Computed properties of Ti3Nb3C4N2 (P4mm)

Ti3Nb3C4N2 was modelled from Ti3Ta3C4N2 (P4mm; itself made from TiC by substitution) by replacing Ta by Nb.

Method
We optimised the atoms and lattice with plane-wave r2SCAN in our DFT code, keeping the symmetry. For comparison we relaxed it with the hybrid HSE06 (our DFT code), PBEsol (our DFT code) and the machine-learned potential PET-OMAD-S.

Computing times, on virtual CPUs of a shared AMD EPYC server
Method | k-points | One run
r2SCAN (our DFT code) | 11×11×3 | 59 s on 1 CPU
r2SCAN (VASP) | 11×11×3 | not given
PBEsol (our DFT code) | 11×11×3 | 37 s on 1 CPU
r2SCAN+SOC (our DFT code) | 11×11×3 | 2.1 min on 1 CPU
HSE06 (our DFT code) | 10×10×3 | 65 s on 6 CPUs
HISS (our DFT code) | 10×10×3 | 86 s on 6 CPUs
PET-OMAD-S | n/a | under 1 s on 1 CPU
One run is the wall time to compute the 12-atom cell from scratch, at fixed geometry with those k-points, plus any analysis of its bands, orbitals and charges, which differs between methods.

The formation energy's elemental references include diamond-cubic C. HSE06 tends to make a metal's bands too wide and its moments too large, so a GGA is often nearer to measurement. The density of states is a broadened average over interpolated bands, and can be 20% or more from the value at the Fermi level itself.

Structure
The crystal is tetragonal (P4mm). Its primitive cell in POSCAR format:
Ti3Nb3C4N2
1.0
3.1029 0 0
0 3.1029 0
0 0 13.1469
C N Ti Nb
4 2 3 3
Direct
0 0 0.166
0.5 0.5 0.3337
0 0 0.5015
0.5 0.5 0.9989
0.5 0.5 0.6675
0 0 0.8318
0.5 0.5 0.1665
0.5 0.5 0.5002
0.5 0.5 0.8352
0 0 0.0015
0 0 0.3335
0 0 0.6636

Properties
Property | r2SCAN | HSE06 | PBEsol | PET-OMAD-S
Formation energy (eV/atom) | −1.116 | −1.073 | −1.060 | −1.076
Volume per atom (Å³) | 10.55 | 10.35 | 10.32 | 10.33
Bulk modulus (GPa) | n/a | n/a | 302 | 267
Density of states within 0.4 eV of E_F (states/eV per atom) | 0.36 | 0.29 | 0.37 | n/a
Shear modulus (GPa) | n/a | n/a | 203 | 154
Debye temperature from elasticity (K) | n/a | n/a | 834 | 731
Highest phonon at Γ (cm⁻¹) | n/a | n/a | 681 | 675

It has no band gap in r2SCAN, and the states at the Fermi level are mainly Ti d and Nb d. It has none in HSE06 or HISS either.

Stability
At 0 K, PBEsol finds an imaginary vibration in a supercell of 384 atoms, which may only come from too few k-points.